Tetragonal Zr4WGe3 from first principles

Zr4WGe3 was built from Nb4MoGe3 (I4/mcm) by replacing Nb by Zr, then replacing Mo by W.

How was it computed?
r2SCAN: meta-GGA DFT, gave the structure
HSE06: hybrid DFT, relaxed for itself
PBEsol: plane-wave DFT, relaxed for itself

Computing times, on virtual CPUs of a shared AMD EPYC server
Method | k-points | One run
r2SCAN | 6×6×6 | 98 s on 1 CPU
PBEsol | 6×6×6 | 70 s on 1 CPU
r2SCAN+rVV10 | 6×6×6 | 77 s on 2 CPUs
HSE06 | 6×6×6 | 3.2 min on 16 CPUs
One run is the wall time to compute the 16-atom cell from scratch, at fixed geometry with those k-points, plus any analysis of its bands, orbitals and charges, which differs between methods.

HSE06 tends to make a metal's bands too wide and its moments too large, so a GGA is often nearer to measurement. The density of states is a broadened average over interpolated bands, and can be 20% or more from the value at the Fermi level itself.

Where are the atoms?
The crystal is tetragonal (I4/mcm). Its primitive cell in extended XYZ format, in Å:
16
Lattice="-5.2704 5.2704 2.6565 5.2704 -5.2704 2.6565 5.2704 5.2704 -2.6565" pbc="T T T"
Ge 0 0 3.985
Ge 0 0 1.328
Ge 6.908 1.638 0
Ge -1.638 3.632 2.657
Ge 3.632 1.638 2.657
Ge 1.638 3.632 0
Zr 0.838 2.325 2.657
Zr 4.432 2.946 0
Zr 2.946 6.108 0
Zr 2.325 -0.838 2.657
Zr 0.838 8.216 0
Zr 4.432 -2.946 2.657
Zr 2.946 4.432 2.657
Zr 2.325 0.838 0
W 5.27 0 1.328
W 0 5.27 1.328

What does the calculation predict?
Property | r2SCAN | HSE06 | PBEsol
Formation energy (eV/atom) | −0.721 | −0.750 | −0.742
Volume per atom (Å³) | 18.45 | 18.30 | 18.00
Bulk modulus (GPa) | 153 | n/a | 157
Density of states within 0.4 eV of E_F (states/eV per atom) | 0.53 | 0.39 | 0.59
Shear modulus (GPa) | 79 | n/a | 79
Debye temperature from elasticity (K) | 379 | n/a | 379

It has no band gap in r2SCAN, and the states at the Fermi level are mainly Zr d. It has none in HSE06 either.

What is known of its stability?
At 0 K, PBEsol finds no imaginary vibration at the zone centre.